Relaxed structures: NiAl

The crystal structure of NiAl was changed from Amm2 to Pm, CsCl type, CuPt type or Cmmm. The composition was held, and the atoms and the lattice relaxed within each structure's symmetry.

NiAl (Amm2), started as Amm2, relaxed in PBE (VASP):
{"group": "Amm2", "cell": {"a": 3.579, "b": 7.583, "c": 7.344}, "sites": [["Al", "2a", 0, 0, 0.5037], ["Al", "2b", 0.5, 0, 0.2211], ["Al", "4d", 0, 0.2316, 0.7595], ["Ni", "2a", 0, 0, 0.0121], ["Ni", "2b", 0.5, 0, 0.755], ["Ni", "4e", 0.5, 0.239, 0.4946]]}
